Relaxed structures: MgGa2HfO6

In MgGa2HfO6, every Ga atom was replaced by Al or Sc. Each began in the structure of MgGa2HfO6, and the atoms and the lattice relaxed within its symmetry.

MgGa2HfO6 (R3), relaxed in BLYP (VASP):
{"group": "R3", "cell": {"a": 5.233, "c": 14.172}, "sites": [["Ga", "3a", 0, 0, 0.2164], ["Ga", "3a", 0, 0, 0.7089], ["Hf", "3a", 0, 0, 0.4978], ["Mg", "3a", 0, 0, 0.0014], ["O", "9b", 0.0326, 0.3538, 0.7706], ["O", "9b", 0.04, 0.6802, 0.2705]]}

MgGa2HfO6 (R3), relaxed in MN15 (VASP):
{"group": "R3", "cell": {"a": 5.127, "c": 13.708}, "sites": [["Ga", "3a", 0, 0, 0.2923], ["Ga", "3a", 0, 0, 0.7872], ["Hf", "3a", 0, 0, 0.5038], ["Mg", "3a", 0, 0, 0.0021], ["O", "9b", 0.0195, 0.3725, 0.5606], ["O", "9b", 0.021, 0.7129, 0.3951]]}

MgAl2HfO6 (R3), relaxed in BLYP (VASP):
{"group": "R3", "cell": {"a": 5.103, "c": 13.587}, "sites": [["Al", "3a", 0, 0, 0.2094], ["Al", "3a", 0, 0, 0.7047], ["Hf", "3a", 0, 0, 0.4929], ["Mg", "3a", 0, 0, 0.9954], ["O", "9b", 0.0503, 0.3464, 0.7746], ["O", "9b", 0.0553, 0.705, 0.2737]]}

MgSc2HfO6 (R3), relaxed in HSE06 (our DFT code):
{"group": "R3", "cell": {"a": 5.309, "c": 14.216}, "sites": [["Hf", "3a", 0, 0, 0.5], ["Mg", "3a", 0, 0, 0.9989], ["O", "9b", 0.005, 0.3053, 0.1055], ["O", "9b", 0.0383, 0.6682, 0.2704], ["Sc", "3a", 0, 0, 0.2117], ["Sc", "3a", 0, 0, 0.7094]]}

MgSc2HfO6 (R3), relaxed in BLYP (VASP):
{"group": "R3", "cell": {"a": 5.382, "c": 14.492}, "sites": [["Hf", "3a", 0, 0, 0.4993], ["Mg", "3a", 0, 0, 0.0009], ["O", "9b", 0.0003, 0.7034, 0.3966], ["O", "9b", 0.0323, 0.3581, 0.5615], ["Sc", "3a", 0, 0, 0.2902], ["Sc", "3a", 0, 0, 0.7877]]}

MgSc2HfO6 (R3), relaxed in MN15 (VASP):
{"group": "R3", "cell": {"a": 5.31, "c": 14.148}, "sites": [["Hf", "3a", 0, 0, 0.4998], ["Mg", "3a", 0, 0, 0.0018], ["O", "9b", 0.0002, 0.7058, 0.3967], ["O", "9b", 0.0342, 0.3594, 0.5611], ["Sc", "3a", 0, 0, 0.2898], ["Sc", "3a", 0, 0, 0.7879]]}

MgAl2HfO6 (R3), held on the lattice of MgGa2HfO6, relaxed in HSE06 (our DFT code):
{"group": "R3", "cell": {"a": 5.135, "c": 13.779}, "sites": [["Al", "3a", 0, 0, 0.295], ["Al", "3a", 0, 0, 0.7903], ["Hf", "3a", 0, 0, 0.505], ["Mg", "3a", 0, 0, 0.003], ["O", "9b", 0.0121, 0.3806, 0.5592], ["O", "9b", 0.0176, 0.6254, 0.0606]]}

MgAl2HfO6 (R3), held on the lattice of MgGa2HfO6, relaxed in PBEsol (our DFT code):
{"group": "R3", "cell": {"a": 5.142, "c": 13.771}, "sites": [["Al", "3a", 0, 0, 0.2094], ["Al", "3a", 0, 0, 0.7046], ["Hf", "3a", 0, 0, 0.4944], ["Mg", "3a", 0, 0, 0.996], ["O", "9b", 0.0472, 0.3462, 0.7747], ["O", "9b", 0.0592, 0.7074, 0.273]]}

MgAl2HfO6 (R3), held on the lattice of MgGa2HfO6, relaxed in r2SCAN (our DFT code):
{"group": "R3", "cell": {"a": 5.135, "c": 13.775}, "sites": [["Al", "3a", 0, 0, 0.2099], ["Al", "3a", 0, 0, 0.7048], ["Hf", "3a", 0, 0, 0.4945], ["Mg", "3a", 0, 0, 0.9969], ["O", "9b", 0.0474, 0.3456, 0.7742], ["O", "9b", 0.0584, 0.7075, 0.2729]]}

MgAl2HfO6 (R3), held on the lattice of MgGa2HfO6, relaxed in BLYP (VASP):
{"group": "R3", "cell": {"a": 5.234, "c": 14.175}, "sites": [["Al", "3a", 0, 0, 0.2931], ["Al", "3a", 0, 0, 0.7845], ["Hf", "3a", 0, 0, 0.5038], ["Mg", "3a", 0, 0, 0], ["O", "9b", 0.0091, 0.371, 0.5616], ["O", "9b", 0.0175, 0.6287, 0.0621]]}
